HfSiZrTiO8 (Pmm2)

HfSiZrTiO8 was built from Hf2ZrTiO8 (Pm; itself made from TiO2 by substitution) by replacing 50% of the Hf by Si in an ordered pattern.

Method
The geometry is from PBE (VASP, 520 eV cutoff) under symmetry constraints. Single-point runs followed with the hybrid HSE06 (VASP). Values from the machine-learned potential MACE-MPA-0 follow a separate relaxation.

Computing times, on virtual CPUs of a shared server
Method | k-points | One run
PBE (VASP) | 7×4×3 | 4.5 min on 1 CPU
HSE06 (VASP) | 4×2×2 | 7 min on 8 CPUs
MACE-MPA-0 | n/a | under 1 s on 1 CPU
One run is the wall time to compute the 12-atom cell from scratch, at fixed geometry with those k-points, plus any analysis of its bands, orbitals and charges, which differs between methods.

A machine-learned potential finds that this structure, once disturbed, distorts and gains at least 21 meV per atom.

Structure
{"space_group": "Pmm2 (No. 25)", "abc_angstrom": [3.857, 6.079, 9.147], "angles": [90, 90, 90], "sites": [["O", "1d", 0.5, 0.5, 0.1151], ["O", "2g", 0, 0.2393, 0.2645], ["O", "2h", 0.5, 0.25, 0.7427], ["O", "1b", 0, 0.5, 0.9476], ["O", "1c", 0.5, 0, 0.3826], ["O", "1a", 0, 0, 0.5373], ["Ti", "1b", 0, 0.5, 0.1652], ["Zr", "1d", 0.5, 0.5, 0.8767], ["Si", "1a", 0, 0, 0.3489], ["Hf", "1c", 0.5, 0, 0.6121]]}

Properties
Property | PBE | HSE06 | MACE-MPA-0
Band gap (eV) | 2.96 | 4.53 | n/a
Formation energy (eV/atom) | −3.058 | n/a | −3.188
Volume per atom (Å³) | 17.87 | n/a | 17.96
Harmonic-mean hole mass (m_e) | 2.23 | n/a | n/a

In PBE the gap is indirect; the valence edge is mainly O p; the conduction edge is mainly Ti d. mBJ in the program VASP has no result, as it failed a test of convergence.

Stability
At 0 K, MACE-MPA-0 finds it unstable, with imaginary vibration at the zone centre (down to 339i cm⁻¹).